Orthorhombic RbNaS3 from first principles

RbNaS3 was modelled from RbKS3 (Cmc21; itself made from K2S3 by substitution) by replacing K by Na.

VASP relaxed the cell in PBEsol, with PBE PAW potentials (Na_pv, S, Rb_sv), a 450 eV cutoff, Gaussian smearing of 0.02 eV. That geometry also served for the hybrid HSE06@PBE (GPAW). A copy was also relaxed with the machine-learned potential MACE-MPA-0+D3(BJ).

Computing times, on virtual CPUs of a shared Intel Xeon server
Method | k-points | One run
PBEsol (VASP) | 4×4×4 | not given
revTPSS (VASP) | 4×4×4 | not given
HSE06@PBE (GPAW) | 3×3×2 | 1.9 min on 2 CPUs
MACE-MPA-0+D3(BJ) | n/a | under 1 s on 1 CPU
One run is the wall time to compute the 10-atom cell from scratch, at fixed geometry with those k-points, plus any analysis of its bands, orbitals and charges, which differs between methods.

An atom moved by 0.9 Å as the cell relaxed, so its bonds may not be those that it was built with. The cell's proportions changed by 26% as it relaxed. The formation energy's elemental references include the S8 molecule.

Property | PBEsol | HSE06@PBE | MACE-MPA-0+D3(BJ)
Band gap (eV) | 1.23 | 2.32 | n/a
Formation energy (eV/atom) | −0.755 | n/a | −0.865
Volume per atom (Å³) | 26.94 | n/a | 26.93
Mean static permittivity | 7.5 | n/a | n/a
Bulk modulus (GPa) | 18 | n/a | 21

In PBEsol the gap is indirect; the valence edge is mainly S p; the conduction edge is mainly S p and S s.

At 0 K, PBEsol finds no imaginary vibration at the zone centre, though MACE-MPA-0+D3(BJ) finds it unstable, with imaginary vibration in a supercell of 80 atoms (down to 28i cm⁻¹).

The crystal is orthorhombic (Cmc21). Its primitive cell in fractional coordinates:
a, b, c = 5.734, 5.734, 8.389 Å; α, β, γ = 90°, 90°, 102.38°
S 0.0645 0.4014 0.5387
S 0.9355 0.5986 0.0387
S 0.5986 0.9355 0.5387
S 0.4014 0.0645 0.0387
S 0.2189 0.7811 0.1762
S 0.7811 0.2189 0.6762
Na 0.0921 0.9079 0.5123
Na 0.9079 0.0921 0.0123
Rb 0.5717 0.4283 0.3434
Rb 0.4283 0.5717 0.8434